Relaxed structures: CaGa2

Films of CaGa2 with (10-10) faces were cut to different thicknesses. Each has the bulk's composition, and bare surfaces. The in-plane lattice was held at the bulk's, and all atoms relaxed.

The (10-10) surface of CaGa2 (P63/mmc), 3.9 Å film, relaxed in PBE (GPAW):
6
Lattice="4.5187 0 0 0 7.3856 0 0 0 15.6091" pbc="T T F"
Ga 0 0.585 6.725
Ga 0 3.108 6.725
Ca 2.259 5.539 6.98
Ca 2.259 1.846 8.629
Ga 0 4.278 8.884
Ga 0 6.801 8.884

The (10-10) surface of CaGa2 (P63/mmc), 7.8 Å film, relaxed in PBE (GPAW):
12
Lattice="4.5187 0 0 0 7.3856 0 0 0 19.523" pbc="T T F"
Ga 0 0.425 6.363
Ga 0 3.268 6.363
Ca 2.259 5.539 7.378
Ca 2.259 1.846 7.894
Ga 0 3.904 9.033
Ga 0 7.174 9.033
Ga 2.259 0.211 10.49
Ga 2.259 3.482 10.49
Ca 0 5.539 11.629
Ca 0 1.846 12.145
Ga 2.259 4.118 13.16
Ga 2.259 6.961 13.16

The (10-10) surface of CaGa2 (P63/mmc), 11.7 Å film, relaxed in PBE (GPAW) (doubtful: the cells may differ in a second way, such as a distortion that only some of them made, so their differences needn't come from the stated change):
18
Lattice="4.5187 0 0 0 7.3856 0 0 0 23.4369" pbc="T T F"
Ga 0 0.475 6.468
Ga 0 3.217 6.468
Ca 2.259 5.539 7.056
Ca 2.259 1.846 8.168
Ga 0 4.157 9.012
Ga 0 6.922 9.012
Ga 2.259 4.17 10.444
Ga 2.259 6.908 10.444
Ca 0 1.846 11.268
Ca 0 5.539 12.169
Ga 2.259 0.477 12.993
Ga 2.259 3.216 12.993
Ga 0 0.464 14.425
Ga 0 3.229 14.425
Ca 2.259 5.539 15.268
Ca 2.259 1.846 16.381
Ga 0 4.168 16.969
Ga 0 6.91 16.969

The (10-10) surface of CaGa2 (P63/mmc), 15.7 Å film, relaxed in PBE (GPAW):
24
Lattice="4.5187 0 0 0 7.3856 0 0 0 27.3509" pbc="T T F"
Ga 0 0.419 6.35
Ga 0 3.273 6.35
Ca 2.259 5.539 7.253
Ca 2.259 1.846 7.889
Ga 0 4.057 8.999
Ga 0 7.022 8.999
Ga 2.259 0.145 10.388
Ga 2.259 3.548 10.388
Ca 0 1.846 11.591
Ca 0 5.539 11.729
Ga 2.259 4.04 13.062
Ga 2.259 7.038 13.062
Ga 0 0.347 14.289
Ga 0 3.345 14.289
Ca 2.259 1.846 15.621
Ca 2.259 5.539 15.76
Ga 0 3.838 16.963
Ga 0 7.241 16.963
Ga 2.259 0.364 18.352
Ga 2.259 3.329 18.352
Ca 0 5.539 19.462
Ca 0 1.846 20.098
Ga 2.259 4.112 21
Ga 2.259 6.966 21
